Relaxed structures: Zr3CoSi3

In Zr3CoSi3, one Zr atom in 18 (7-fold site) was replaced by Mo, Hf or Ta. All runs used one cell of 42 atoms, in which the atoms and the lattice relaxed.

Zr3CoSi3 (C2/m), relaxed in r2SCAN+SOC:
{"group": "C2/m", "cell": {"a": 9.952, "b": 3.842, "c": 12.824, "beta": 110.56}, "sites": [["Co", "4i", 0.2398, 0.5, 0.4148], ["Si", "4i", 0.0423, 0.5, 0.2393], ["Si", "4i", 0.1138, 0.5, 0.0758], ["Si", "4i", 0.1335, 0.5, 0.5483], ["Zr", "4i", 0.0222, 0, 0.3796], ["Zr", "4i", 0.1063, 0, 0.9197], ["Zr", "4i", 0.2471, 0, 0.2275]]}

Zr3CoSi3 (C2/m), relaxed in HSE06:
{"group": "C2/m", "cell": {"a": 9.922, "b": 3.832, "c": 12.749, "beta": 110.55}, "sites": [["Co", "4i", 0.2401, 0.5, 0.417], ["Si", "4i", 0.0426, 0.5, 0.24], ["Si", "4i", 0.114, 0.5, 0.0758], ["Si", "4i", 0.1343, 0.5, 0.5495], ["Zr", "4i", 0.0229, 0, 0.3801], ["Zr", "4i", 0.1065, 0, 0.9194], ["Zr", "4i", 0.2472, 0, 0.2272]]}

Zr3CoSi3 (C2/m), relaxed in HSE12s:
{"group": "C2/m", "cell": {"a": 9.913, "b": 3.827, "c": 12.752, "beta": 110.52}, "sites": [["Co", "4i", 0.241, 0.5, 0.4195], ["Si", "4i", 0.0429, 0.5, 0.2396], ["Si", "4i", 0.1138, 0.5, 0.0761], ["Si", "4i", 0.1342, 0.5, 0.5503], ["Zr", "4i", 0.0239, 0, 0.3799], ["Zr", "4i", 0.1068, 0, 0.9197], ["Zr", "4i", 0.2478, 0, 0.2276]]}

Mo substituting for Zr (7-fold site) in Zr3CoSi3 (C2/m), 1 in 18, relaxed in r2SCAN:
42
Lattice="-4.9535 -5.7434 0.0005 -4.9535 5.7434 0.0005 4.478 0 -11.9628" pbc="T T T"
Si 0.333 -3.885 -11.094
Si 0.284 0 -11.066
Si 0.333 3.885 -11.094
Zr -1.885 -1.943 -11.028
Zr 3.061 0 -11.01
Zr -1.885 1.943 -11.028
Zr 0.961 -1.93 -9.266
Zr 0.961 1.93 -9.266
Zr -3.986 0 -9.238
Si -1.11 -3.835 -9.113
Si -1.13 0 -9.108
Si -1.11 3.835 -9.113
Zr -1.95 -1.916 -7.428
Zr -6.903 0 -7.429
Zr -1.95 1.916 -7.428
Co -4.896 -1.912 -6.999
Co 0.046 0 -6.994
Co -4.896 1.912 -6.999
Si -3.815 -3.833 -6.559
Si -3.815 3.833 -6.559
Si -3.816 0 -6.542
Si -1.601 -3.827 -5.402
Si -1.62 0 -5.4
Si -1.601 3.827 -5.402
Co -0.518 -1.912 -4.958
Co -0.518 1.912 -4.958
Co -5.481 0 -4.948
Zr -3.48 -1.93 -4.513
Zr 1.495 0 -4.539
Zr -3.48 1.93 -4.513
Si -4.339 0 -2.851
Si -4.278 -3.876 -2.824
Si -4.278 3.876 -2.824
Zr -6.386 -1.95 -2.7
Zr -1.44 0 -2.719
Zr -6.386 1.95 -2.7
Zr -3.548 -1.916 -0.958
Zr -3.548 1.916 -0.958
Si -5.73 -3.868 -0.91
Mo -8.518 0 -0.937
Si -5.859 0 -0.908
Si -5.73 3.868 -0.91

Mo substituting for Zr (7-fold site) in Zr3CoSi3 (C2/m), 1 in 18, relaxed in PBEsol:
42
Lattice="-4.9224 -5.7033 -0.0015 -4.9224 5.7033 -0.0015 4.4449 0 -11.8948" pbc="T T T"
Si 0.334 -3.857 -11.034
Zr -1.878 -1.927 -10.967
Si 0.287 0 -11.008
Zr -1.878 1.927 -10.967
Si 0.334 3.857 -11.034
Zr 3.036 0 -10.949
Zr 0.948 -1.918 -9.213
Zr -3.968 0 -9.189
Zr 0.948 1.918 -9.213
Si -1.119 -3.808 -9.067
Si -1.135 0 -9.061
Si -1.119 3.808 -9.067
Zr -1.946 -1.902 -7.391
Zr -6.869 0 -7.394
Zr -1.946 1.902 -7.391
Co -4.869 -1.899 -6.982
Co 0.045 0 -6.973
Co -4.869 1.899 -6.982
Si -3.793 -3.805 -6.522
Si -3.794 0 -6.506
Si -3.793 3.805 -6.522
Si -1.592 -3.799 -5.376
Si -1.612 0 -5.373
Si -1.592 3.799 -5.376
Co -0.515 -1.897 -4.91
Co -5.449 0 -4.907
Co -0.515 1.897 -4.91
Zr -3.454 -1.915 -4.486
Zr 1.49 0 -4.511
Zr -3.454 1.915 -4.486
Si -4.243 -3.848 -2.807
Si -4.299 0 -2.832
Si -4.243 3.848 -2.807
Zr -6.343 -1.933 -2.69
Zr -1.429 0 -2.705
Zr -6.343 1.933 -2.69
Zr -3.525 -1.903 -0.953
Zr -3.525 1.903 -0.953
Si -5.706 -3.837 -0.906
Mo -8.466 0 -0.938
Si -5.83 0 -0.903
Si -5.706 3.837 -0.906

Mo substituting for Zr (7-fold site) in Zr3CoSi3 (C2/m), 1 in 18, relaxed in HSE06:
42
Lattice="-4.9387 -5.7304 0.0004 -4.9387 5.7304 0.0004 4.4642 0 -11.895" pbc="T T T"
Si 0.336 -3.876 -11.033
Zr -1.883 -1.943 -10.967
Si 0.286 0 -11.002
Zr -1.883 1.943 -10.967
Si 0.336 3.876 -11.033
Zr 3.051 0 -10.947
Zr 0.961 -1.926 -9.218
Zr -3.975 0 -9.187
Zr 0.961 1.926 -9.218
Si -1.102 -3.827 -9.055
Si -1.133 0 -9.051
Si -1.102 3.827 -9.055
Zr -1.942 -1.914 -7.387
Zr -6.876 0 -7.383
Zr -1.942 1.914 -7.387
Co -4.884 -1.91 -6.926
Co 0.035 0 -6.925
Co -4.884 1.91 -6.926
Si -3.802 -3.829 -6.538
Si -3.807 0 -6.52
Si -3.802 3.829 -6.538
Si -1.597 -3.823 -5.355
Si -1.615 0 -5.354
Si -1.597 3.823 -5.355
Co -0.514 -1.911 -4.97
Co -0.514 1.911 -4.97
Co -5.453 0 -4.946
Zr -3.475 -1.928 -4.488
Zr 1.487 0 -4.514
Zr -3.475 1.928 -4.488
Si -4.265 -3.871 -2.812
Si -4.329 0 -2.845
Si -4.265 3.871 -2.812
Zr -6.369 -1.948 -2.68
Zr -1.439 0 -2.7
Zr -6.369 1.948 -2.68
Zr -3.538 -1.914 -0.954
Zr -3.538 1.914 -0.954
Si -5.719 -3.86 -0.906
Mo -8.477 0 -0.926
Si -5.845 0 -0.902
Si -5.719 3.86 -0.906

Mo substituting for Zr (7-fold site) in Zr3CoSi3 (C2/m), 1 in 18, relaxed in HSE12s:
42
Lattice="-4.9291 -5.7267 -0.0005 -4.9291 5.7267 -0.0005 4.4534 0 -11.891" pbc="T T T"
Si 0.331 -3.874 -11.028
Zr -1.883 -1.941 -10.969
Si 0.281 0 -10.996
Zr -1.883 1.941 -10.969
Si 0.331 3.874 -11.028
Zr 3.042 0 -10.948
Zr 0.959 -1.924 -9.213
Zr -3.965 0 -9.182
Zr 0.959 1.924 -9.213
Si -1.101 -3.826 -9.058
Si -1.13 0 -9.055
Si -1.101 3.826 -9.058
Zr -1.926 -1.913 -7.388
Zr -6.857 0 -7.381
Zr -1.926 1.913 -7.388
Co -4.884 -1.906 -6.896
Co 0.034 0 -6.899
Co -4.884 1.906 -6.896
Si -3.796 -3.821 -6.551
Si -3.796 3.821 -6.551
Si -3.793 0 -6.532
Si -1.597 -3.82 -5.339
Si -1.612 0 -5.342
Si -1.597 3.82 -5.339
Co -0.51 -1.912 -4.993
Co -5.438 0 -4.982
Co -0.51 1.912 -4.993
Zr -3.478 -1.926 -4.486
Zr 1.469 0 -4.513
Zr -3.478 1.926 -4.486
Si -4.256 -3.869 -2.805
Si -4.325 0 -2.842
Si -4.256 3.869 -2.805
Zr -6.361 -1.948 -2.682
Zr -1.438 0 -2.701
Zr -6.361 1.948 -2.682
Si -5.707 -3.859 -0.908
Zr -3.531 -1.91 -0.95
Mo -8.46 0 -0.923
Si -5.83 0 -0.907
Zr -3.531 1.91 -0.95
Si -5.707 3.859 -0.908

Hf substituting for Zr (7-fold site) in Zr3CoSi3 (C2/m), 1 in 18, relaxed in r2SCAN:
42
Lattice="-4.9719 -5.7603 0.0009 -4.9719 5.7603 0.0009 4.4955 0 -11.9992" pbc="T T T"
Si 0.318 -3.847 -11.095
Si 0.311 0 -11.091
Si 0.318 3.847 -11.095
Zr -1.895 -1.92 -11.038
Zr 3.079 0 -11.037
Zr -1.895 1.92 -11.038
Zr 0.958 -1.923 -9.272
Zr -4.012 0 -9.272
Zr 0.958 1.923 -9.272
Si -1.13 -3.841 -9.129
Si -1.13 0 -9.127
Si -1.13 3.841 -9.129
Zr -1.961 -1.921 -7.444
Zr -6.933 0 -7.443
Zr -1.961 1.921 -7.444
Co -4.927 -1.92 -7.022
Co 0.045 0 -7.021
Co -4.927 1.92 -7.022
Si -3.835 -3.841 -6.577
Si -3.835 0 -6.578
Si -3.835 3.841 -6.577
Si -1.612 -3.84 -5.418
Si -1.613 0 -5.419
Si -1.612 3.84 -5.418
Co -0.519 -1.919 -4.973
Co -5.492 0 -4.976
Co -0.519 1.919 -4.973
Zr -3.487 -1.922 -4.551
Zr 1.487 0 -4.55
Zr -3.487 1.922 -4.551
Si -4.313 -3.845 -2.863
Si -4.322 0 -2.869
Si -4.313 3.845 -2.863
Zr -6.41 -1.921 -2.724
Zr -1.431 0 -2.727
Zr -6.41 1.921 -2.724
Zr -3.555 -1.919 -0.963
Hf -8.529 0 -0.967
Zr -3.555 1.919 -0.963
Si -5.762 -3.844 -0.908
Si -5.777 0 -0.909
Si -5.762 3.844 -0.908

Hf substituting for Zr (7-fold site) in Zr3CoSi3 (C2/m), 1 in 18, relaxed in PBEsol:
42
Lattice="-4.9389 -5.7208 -0.0012 -4.9389 5.7208 -0.0012 4.4605 0 -11.933" pbc="T T T"
Si 0.32 -3.819 -11.036
Zr -1.886 -1.907 -10.98
Si 0.314 0 -11.032
Zr 3.054 0 -10.978
Zr -1.886 1.907 -10.98
Si 0.32 3.819 -11.036
Zr 0.943 -1.909 -9.22
Zr -3.994 0 -9.222
Zr 0.943 1.909 -9.22
Si -1.139 -3.815 -9.085
Si -1.138 0 -9.082
Si -1.139 3.815 -9.085
Zr -1.957 -1.908 -7.408
Zr -6.896 0 -7.409
Zr -1.957 1.908 -7.408
Co -4.897 -1.907 -7.005
Co 0.042 0 -7.002
Co -4.897 1.907 -7.005
Si -3.812 -3.814 -6.541
Si -3.812 0 -6.541
Si -3.812 3.814 -6.541
Si -1.604 -3.813 -5.393
Si -1.605 0 -5.394
Si -1.604 3.813 -5.393
Co -0.519 -1.906 -4.928
Co -5.459 0 -4.933
Co -0.519 1.906 -4.928
Zr -3.46 -1.908 -4.526
Zr 1.481 0 -4.522
Zr -3.46 1.908 -4.526
Si -4.282 0 -2.852
Si -4.274 -3.817 -2.847
Si -4.274 3.817 -2.847
Zr -6.363 -1.908 -2.715
Zr -1.419 0 -2.715
Zr -6.363 1.908 -2.715
Zr -3.533 -1.906 -0.958
Hf -8.472 0 -0.964
Zr -3.533 1.906 -0.958
Si -5.734 -3.817 -0.904
Si -5.745 0 -0.905
Si -5.734 3.817 -0.904

Hf substituting for Zr (7-fold site) in Zr3CoSi3 (C2/m), 1 in 18, relaxed in HSE06:
42
Lattice="-4.9605 -5.7464 -0.0007 -4.9605 5.7464 -0.0007 4.4813 0 -11.9325" pbc="T T T"
Si 0.315 -3.835 -11.033
Zr -1.898 -1.915 -10.974
Si 0.31 0 -11.029
Zr 3.064 0 -10.973
Zr -1.898 1.915 -10.974
Si 0.315 3.835 -11.033
Zr 0.956 -1.917 -9.223
Zr -4.002 0 -9.226
Zr 0.956 1.917 -9.223
Si -1.13 -3.832 -9.071
Si -1.129 0 -9.069
Si -1.13 3.832 -9.071
Zr -1.956 -1.916 -7.399
Zr -6.917 0 -7.4
Zr -1.956 1.916 -7.399
Co -4.926 -1.916 -6.955
Co 0.035 0 -6.953
Co -4.926 1.916 -6.955
Si -3.828 -3.831 -6.557
Si -3.829 0 -6.558
Si -3.828 3.831 -6.557
Si -1.611 -3.831 -5.375
Si -1.611 0 -5.376
Si -1.611 3.831 -5.375
Co -0.513 -1.915 -4.977
Co -5.474 0 -4.98
Co -0.513 1.915 -4.977
Zr -3.483 -1.917 -4.533
Zr 1.478 0 -4.529
Zr -3.483 1.917 -4.533
Si -4.307 -3.833 -2.86
Si -4.313 0 -2.864
Si -4.307 3.833 -2.86
Zr -6.399 -1.916 -2.71
Zr -1.432 0 -2.71
Zr -6.399 1.916 -2.71
Zr -3.543 -1.914 -0.962
Hf -8.503 0 -0.968
Zr -3.543 1.914 -0.962
Si -5.753 -3.832 -0.905
Si -5.759 0 -0.906
Si -5.753 3.832 -0.905

Hf substituting for Zr (7-fold site) in Zr3CoSi3 (C2/m), 1 in 18, relaxed in HSE12s:
42
Lattice="-4.9539 -5.7397 -0.0018 -4.9539 5.7397 -0.0018 4.4727 0 -11.9338" pbc="T T T"
Si 0.309 -3.83 -11.032
Zr -1.899 -1.913 -10.981
Si 0.304 0 -11.028
Zr 3.057 0 -10.979
Zr -1.899 1.913 -10.981
Si 0.309 3.83 -11.032
Zr 0.956 -1.915 -9.22
Zr -3.996 0 -9.225
Zr 0.956 1.915 -9.22
Si -1.128 -3.827 -9.078
Si -1.127 0 -9.076
Si -1.128 3.827 -9.078
Zr -1.944 -1.914 -7.403
Zr -6.898 0 -7.405
Zr -1.944 1.914 -7.403
Co -4.923 -1.914 -6.93
Co 0.032 0 -6.927
Co -4.923 1.914 -6.93
Si -3.821 -3.827 -6.569
Si -3.823 0 -6.57
Si -3.821 3.827 -6.569
Si -1.613 -3.826 -5.367
Si -1.613 0 -5.367
Si -1.613 3.826 -5.367
Co -0.511 -1.913 -5.006
Co -5.466 0 -5.01
Co -0.511 1.913 -5.006
Zr -3.491 -1.914 -4.534
Zr 1.464 0 -4.528
Zr -3.491 1.914 -4.534
Si -4.305 -3.828 -2.856
Si -4.31 0 -2.86
Si -4.305 3.828 -2.856
Zr -6.394 -1.913 -2.716
Zr -1.435 0 -2.715
Zr -6.394 1.913 -2.716
Zr -3.537 -1.912 -0.959
Hf -8.491 0 -0.966
Zr -3.537 1.912 -0.959
Si -5.743 -3.828 -0.909
Si -5.748 0 -0.91
Si -5.743 3.828 -0.909

Ta substituting for Zr (7-fold site) in Zr3CoSi3 (C2/m), 1 in 18, relaxed in r2SCAN:
42
Lattice="-4.9614 -5.7432 0.0008 -4.9614 5.7432 0.0008 4.4856 0 -11.9804" pbc="T T T"
Si 0.328 -3.863 -11.095
Si 0.294 0 -11.078
Si 0.328 3.863 -11.095
Zr -1.894 -1.924 -11.037
Zr 3.069 0 -11.027
Zr -1.894 1.924 -11.037
Zr 0.961 -1.927 -9.27
Zr -3.998 0 -9.253
Zr 0.961 1.927 -9.27
Si -1.123 -3.832 -9.123
Si -1.127 0 -9.118
Si -1.123 3.832 -9.123
Zr -1.955 -1.915 -7.436
Zr -6.915 0 -7.435
Zr -1.955 1.915 -7.436
Co -4.913 -1.913 -7.012
Co 0.045 0 -7.005
Co -4.913 1.913 -7.012
Si -3.824 -3.83 -6.568
Si -3.823 0 -6.558
Si -3.824 3.83 -6.568
Si -1.604 -3.825 -5.408
Si -1.62 0 -5.409
Si -1.604 3.825 -5.408
Co -0.516 -1.91 -4.963
Co -5.487 0 -4.96
Co -0.516 1.91 -4.963
Zr -3.484 -1.925 -4.53
Zr 1.493 0 -4.547
Zr -3.484 1.925 -4.53
Si -4.331 0 -2.858
Si -4.29 -3.858 -2.84
Si -4.29 3.858 -2.84
Zr -6.404 -1.925 -2.708
Zr -1.435 0 -2.723
Zr -6.404 1.925 -2.708
Zr -3.549 -1.918 -0.959
Ta -8.521 0 -0.956
Zr -3.549 1.918 -0.959
Si -5.736 -3.851 -0.911
Si -5.818 0 -0.907
Si -5.736 3.851 -0.911

Ta substituting for Zr (7-fold site) in Zr3CoSi3 (C2/m), 1 in 18, relaxed in PBEsol:
42
Lattice="-4.9294 -5.7044 -0.0014 -4.9294 5.7044 -0.0014 4.4516 0 -11.9141" pbc="T T T"
Si 0.329 -3.835 -11.035
Zr -1.885 -1.909 -10.978
Si 0.299 0 -11.02
Zr 3.044 0 -10.967
Zr -1.885 1.909 -10.978
Si 0.329 3.835 -11.035
Zr 0.947 -1.914 -9.217
Zr -3.98 0 -9.205
Zr 0.947 1.914 -9.217
Si -1.132 -3.806 -9.078
Si -1.134 0 -9.072
Si -1.132 3.806 -9.078
Zr -1.951 -1.902 -7.399
Zr -6.881 0 -7.401
Zr -1.951 1.902 -7.399
Co -4.884 -1.9 -6.996
Co 0.043 0 -6.984
Co -4.884 1.9 -6.996
Si -3.801 -3.804 -6.532
Si -3.802 0 -6.522
Si -3.801 3.804 -6.532
Si -1.597 -3.799 -5.383
Si -1.613 0 -5.384
Si -1.597 3.799 -5.383
Co -0.515 -1.896 -4.918
Co -5.454 0 -4.919
Co -0.515 1.896 -4.918
Zr -3.457 -1.911 -4.505
Zr 1.487 0 -4.518
Zr -3.457 1.911 -4.505
Si -4.255 -3.829 -2.826
Si -4.291 0 -2.84
Si -4.255 3.829 -2.826
Zr -6.359 -1.912 -2.699
Zr -1.423 0 -2.71
Zr -6.359 1.912 -2.699
Zr -3.526 -1.906 -0.955
Ta -8.467 0 -0.956
Zr -3.526 1.906 -0.955
Si -5.711 -3.823 -0.906
Si -5.786 0 -0.904
Si -5.711 3.823 -0.906

Ta substituting for Zr (7-fold site) in Zr3CoSi3 (C2/m), 1 in 18, relaxed in r2SCAN+SOC:
42
Lattice="-4.9613 -5.7432 0.0011 -4.9613 5.7432 0.0011 4.4864 0 -11.979" pbc="T T T"
Si 0.329 -3.863 -11.093
Si 0.295 0 -11.077
Si 0.329 3.863 -11.093
Zr -1.893 -1.924 -11.035
Zr 3.069 0 -11.026
Zr -1.893 1.924 -11.035
Zr 0.962 -1.926 -9.269
Zr -3.997 0 -9.252
Zr 0.962 1.926 -9.269
Si -1.121 -3.832 -9.122
Si -1.126 0 -9.117
Si -1.121 3.832 -9.122
Zr -1.955 -1.915 -7.435
Zr -6.915 0 -7.434
Zr -1.955 1.915 -7.435
Co -4.912 -1.913 -7.01
Co 0.045 0 -7.003
Co -4.912 1.913 -7.01
Si -3.822 -3.83 -6.567
Si -3.822 0 -6.556
Si -3.822 3.83 -6.567
Si -1.605 -3.825 -5.407
Si -1.621 0 -5.408
Si -1.605 3.825 -5.407
Co -0.515 -1.909 -4.964
Co -5.487 0 -4.959
Co -0.515 1.909 -4.964
Zr -3.483 -1.925 -4.528
Zr 1.494 0 -4.546
Zr -3.483 1.925 -4.528
Si -4.332 0 -2.857
Si -4.29 -3.858 -2.84
Si -4.29 3.858 -2.84
Zr -6.404 -1.927 -2.707
Zr -1.435 0 -2.722
Zr -6.404 1.927 -2.707
Zr -3.548 -1.918 -0.959
Ta -8.521 0 -0.956
Zr -3.548 1.918 -0.959
Si -5.736 -3.851 -0.91
Si -5.818 0 -0.907
Si -5.736 3.851 -0.91

Ta substituting for Zr (7-fold site) in Zr3CoSi3 (C2/m), 1 in 18, relaxed in HSE06:
42
Lattice="-4.9491 -5.7304 -0.0008 -4.9491 5.7304 -0.0008 4.4707 0 -11.9109" pbc="T T T"
Si 0.325 -3.851 -11.029
Zr -1.897 -1.921 -10.973
Si 0.293 0 -11.014
Zr 3.054 0 -10.96
Zr -1.897 1.921 -10.973
Si 0.325 3.851 -11.029
Zr 0.959 -1.921 -9.219
Zr -3.99 0 -9.203
Zr 0.959 1.921 -9.219
Si -1.122 -3.823 -9.064
Si -1.129 0 -9.061
Si -1.122 3.823 -9.064
Zr -1.951 -1.91 -7.392
Zr -6.897 0 -7.389
Zr -1.951 1.91 -7.392
Co -4.912 -1.909 -6.942
Co 0.035 0 -6.935
Co -4.912 1.909 -6.942
Si -3.817 -3.822 -6.548
Si -3.816 0 -6.537
Si -3.817 3.822 -6.548
Si -1.602 -3.817 -5.362
Si -1.618 0 -5.364
Si -1.602 3.817 -5.362
Co -0.508 -1.907 -4.969
Co -5.467 0 -4.962
Co -0.508 1.907 -4.969
Zr -3.479 -1.921 -4.509
Zr 1.484 0 -4.527
Zr -3.479 1.921 -4.509
Si -4.323 0 -2.852
Si -4.281 -3.848 -2.834
Si -4.281 3.848 -2.834
Zr -6.391 -1.922 -2.692
Zr -1.437 0 -2.705
Zr -6.391 1.922 -2.692
Zr -3.537 -1.915 -0.958
Ta -8.49 0 -0.953
Zr -3.537 1.915 -0.958
Si -5.725 -3.842 -0.908
Si -5.802 0 -0.905
Si -5.725 3.842 -0.908

Ta substituting for Zr (7-fold site) in Zr3CoSi3 (C2/m), 1 in 18, relaxed in HSE12s:
42
Lattice="-4.9394 -5.7266 -0.0013 -4.9394 5.7266 -0.0013 4.4608 0 -11.9111" pbc="T T T"
Si 0.322 -3.848 -11.026
Zr -1.895 -1.921 -10.979
Si 0.289 0 -11.012
Zr 3.048 0 -10.965
Zr -1.895 1.921 -10.979
Si 0.322 3.848 -11.026
Zr 0.959 -1.919 -9.216
Zr -3.98 0 -9.201
Zr 0.959 1.919 -9.216
Si -1.117 -3.822 -9.07
Si -1.127 0 -9.068
Si -1.117 3.822 -9.07
Zr -1.934 -1.91 -7.395
Zr -6.874 0 -7.392
Zr -1.934 1.91 -7.395
Co -4.905 -1.907 -6.91
Co 0.033 0 -6.911
Co -4.905 1.907 -6.91
Si -3.809 -3.818 -6.561
Si -3.804 0 -6.55
Si -3.809 3.818 -6.561
Si -1.614 0 -5.353
Si -1.602 -3.816 -5.35
Si -1.602 3.816 -5.35
Co -0.508 -1.908 -4.998
Co -5.452 0 -4.996
Co -0.508 1.908 -4.998
Zr -3.484 -1.919 -4.508
Zr 1.466 0 -4.525
Zr -3.484 1.919 -4.508
Si -4.274 -3.846 -2.828
Si -4.319 0 -2.848
Si -4.274 3.846 -2.828
Zr -6.381 -1.923 -2.696
Zr -1.438 0 -2.708
Zr -6.381 1.923 -2.696
Zr -3.53 -1.912 -0.954
Zr -3.53 1.912 -0.954
Si -5.712 -3.841 -0.911
Ta -8.474 0 -0.947
Si -5.79 0 -0.909
Si -5.712 3.841 -0.911
